Orthorhombic BaFeGe from first principles

The starting structure is that of SrNiGe (Pnma), with Ni replaced by Fe, and Sr replaced by Ba.

Method
VASP relaxed the atoms and the lattice in PBE, with PBE PAW potentials (Fe_pv, Ge_d, Ba_sv_GW), a 520 eV cutoff, Gaussian smearing of 0.1 eV and 4×7×2 k-points along the computed cell's own vectors. The spins are collinear and spin–orbit coupling is left out, so no moment has an orbital part. An atom's moment is the part within a sphere round it, so the atoms' moments needn't add up to the cell's. In a test, such moments on V to Ni lay typically 0.2 to 0.4 μB from measured ordered moments. In a test, a search of spin orders like the one below ended with antiparallel spins for three in four known antiferromagnets, and with parallel ones for seven in eight ferromagnets.

Computing times, on virtual CPUs of a shared Intel Xeon server
Method | k-points | Work | Runs | Total CPU time
PBE (VASP) | 4×7×2 | 1 cell of 12 atoms, relaxed | 11 | 18 h
A total includes any relaxation, mostly from another method's geometry, and further runs for band edges, spin states, other properties or references, whose cells and meshes can differ.

The PBE formation energy is against the pure elements, each relaxed by the same method, and has no fitted corrections. In a test on known compounds, such values lay typically 0.05 eV per atom from measured enthalpies, and over 0.18 in one case of ten. It doesn't show whether the crystal is stable against other compounds.

Structure
The crystal is orthorhombic (Pnma). Its 12-atom cell in extended XYZ format, in Å:
12
Lattice="6.1051 0 0 0 4.2624 0 0 0 12.3193" pbc="T T T"
Fe 0.498 1.066 11.884
Fe 3.551 1.066 6.595
Fe 5.607 3.197 0.436
Fe 2.555 3.197 5.724
Ge 2.198 1.066 4.641
Ge 5.251 1.066 1.518
Ge 3.907 3.197 7.678
Ge 0.854 3.197 10.801
Ba 0.673 1.066 7.975
Ba 3.725 1.066 10.504
Ba 5.433 3.197 4.345
Ba 2.38 3.197 1.815

Spin moments in μB, in the same order of atoms:
PBE: 2.17 −2.17 −2.17 2.17 0.00 0.00 0.00 0.00 0.00 0.00 0.00 0.00

Results
Property | Method and value
Net spin moment of the 12-atom cell | PBE gives 0.00 μB
Formation energy | PBE gives −0.238 eV/atom
Volume | PBE gives 26.71 Å³ per atom

In PBE the state given has antiparallel spins that cancel, and a gap at the computed k-points. Its spins started with sizes of 3 μB on Fe. The crystal was first relaxed from a start with parallel spins, and two other patterns of signs were then tried at that geometry. The lower lay 24 meV per atom of Fe below the first state, so it was relaxed in its turn and is the one given. The first had parallel spins, with a net moment of 7.97 μB for this cell. An order that wasn't tried may lie lower. The relaxation kept the symmetry of the atoms and their starting spins. Any distortions of under 0.02 Å were then averaged out.